Relaxed structures: GaAl6

In GaAl6, one Al atom in 24 (site 2 of 3) was replaced by Fe, Ge or Pb. All runs used one cell of 28 atoms, in which the atoms and the lattice relaxed.

GaAl6 (R-3m), relaxed in PBEsol (VASP):
{"group": "R-3m", "cell": {"a": 2.863, "c": 48.311}, "sites": [["Al", "6c", 0, 0, 0.1429], ["Al", "6c", 0, 0, 0.2857], ["Al", "6c", 0, 0, 0.4286], ["Ga", "3a", 0, 0, 0]]}

Fe substituting for Al (site 2 of 3) in GaAl6 (R-3m), 1 in 24, spin-polarized, relaxed in PBEsol (VASP):
{"group": "R3m", "cell": {"a": 5.697, "c": 47.456}, "sites": [["Al", "3a", 0, 0, 0.1442], ["Al", "3a", 0, 0, 0.2863], ["Al", "3a", 0, 0, 0.4287], ["Al", "3a", 0, 0, 0.7138], ["Al", "3a", 0, 0, 0.857], ["Al", "9b", 0.0002, 0.5001, 0.4288], ["Al", "9b", 0.0025, 0.5012, 0.1439], ["Al", "9b", 0.006, 0.503, 0.2834], ["Al", "9b", 0.1667, 0.3334, 0.905], ["Al", "9b", 0.1668, 0.3335, 0.047], ["Al", "9b", 0.1704, 0.3408, 0.1929], ["Fe", "3a", 0, 0, 0.5719], ["Ga", "3a", 0, 0, 0.9987], ["Ga", "9b", 0.1688, 0.3375, 0.3322]]}

Ge substituting for Al (site 2 of 3) in GaAl6 (R-3m), 1 in 24, relaxed in PBEsol (VASP):
{"group": "R3m", "cell": {"a": 5.73, "c": 48.395}, "sites": [["Al", "3a", 0, 0, 0.2144], ["Al", "3a", 0, 0, 0.3571], ["Al", "3a", 0, 0, 0.6425], ["Al", "3a", 0, 0, 0.7857], ["Al", "3a", 0, 0, 0.9285], ["Al", "9b", 0.0001, 0.5, 0.0714], ["Al", "9b", 0.0002, 0.5001, 0.9284], ["Al", "9b", 0.0008, 0.5004, 0.3566], ["Al", "9b", 0.1667, 0.3333, 0.1195], ["Al", "9b", 0.1669, 0.3338, 0.5478], ["Al", "9b", 0.167, 0.3341, 0.976], ["Ga", "3a", 0, 0, 0.5003], ["Ga", "9b", 0.0009, 0.5005, 0.5004], ["Ge", "3a", 0, 0, 0.0713]]}

Pb substituting for Al (site 2 of 3) in GaAl6 (R-3m), 1 in 24, relaxed in PBEsol (VASP):
{"group": "R3m", "cell": {"a": 5.8, "c": 48.861}, "sites": [["Al", "3a", 0, 0, 0.2142], ["Al", "3a", 0, 0, 0.3566], ["Al", "3a", 0, 0, 0.6407], ["Al", "3a", 0, 0, 0.7857], ["Al", "3a", 0, 0, 0.9285], ["Al", "9b", 0.0005, 0.5002, 0.0713], ["Al", "9b", 0.0014, 0.5007, 0.9279], ["Al", "9b", 0.0088, 0.5044, 0.3541], ["Al", "9b", 0.1676, 0.3352, 0.5482], ["Al", "9b", 0.1679, 0.3358, 0.975], ["Al", "9b", 0.1711, 0.3422, 0.1223], ["Ga", "3a", 0, 0, 0.5025], ["Ga", "9b", 0.0038, 0.5019, 0.5012], ["Pb", "3a", 0, 0, 0.0716]]}
